Tetragonal CrTaN2 from first principles

CrTaN2 was built from CrMoN2 (Cm; itself made from MoN by substitution) by replacing Mo by Ta.

How was it computed?
The geometry is from PBEsol (our DFT code, 420 eV cutoff) under symmetry constraints. Single-point runs followed with the hybrid HSEsol (our DFT code). Values from the machine-learned potential PET-OMat-S follow a separate relaxation.

Computing times, on virtual CPUs of a shared Intel Xeon (Granite Rapids) server
Method | k-points | One run
PBEsol (our DFT code) | 14×14×8 | 3.8 min on 2 CPUs
r2SCAN (VASP) | 14×14×8 | not given
HSEsol (our DFT code) | 8×8×4 | 3 min on 4 CPUs
PET-OMat-S | n/a | under 1 s on 1 CPU
One run is the wall time to compute the 4-atom cell from scratch, at fixed geometry with those k-points, plus any analysis of its bands, orbitals and charges, which differs between methods.

The density of states is a broadened average over interpolated bands, and can be 20% or more from the value at the Fermi level itself. Bulk CrTaN2 was computed with parallel spins. At its relaxed geometry under PBEsol, the lower of two antiparallel starts ends about 65 meV per magnetic atom lower, so the moment, gap and stability given are not the ground state's. The k-mesh alone can make changes of about 3% in the density of states, so its trend here is hardly resolved.

Where are the atoms?
{"space_group": "I4mm (No. 107)", "abc_angstrom": [2.925, 2.925, 10.232], "angles": [90, 90, 90], "sites": [["N", "2a", 0, 0, 0.3565], ["N", "2a", 0, 0, 0.6401], ["Cr", "2a", 0, 0, 0.847], ["Ta", "2a", 0, 0, 0.1563]]}

What does the calculation predict?
Formation energy (eV/atom): PBEsol gives −0.605, PET-OMat-S gives −0.585
Spin moment per atom (μB): PBEsol gives 0.42, HSEsol gives 0.84
Volume per atom (Å³): PBEsol gives 10.94, PET-OMat-S gives 11.35
Bulk modulus (GPa): PBEsol gives 154
Density of states at E_F (states/eV per atom): PBEsol gives 0.62
Shear modulus (GPa): PBEsol gives 54

It has no band gap in PBEsol, and the states at the Fermi level are mainly Cr d. Local-orbital PBEsol in the program SIESTA has no result, as its relaxation didn't settle in 14 steps.

What is known of its stability?
At 0 K, PBEsol finds no imaginary vibration at the zone centre, though PET-OMat-S finds almost no stiffness against one strain.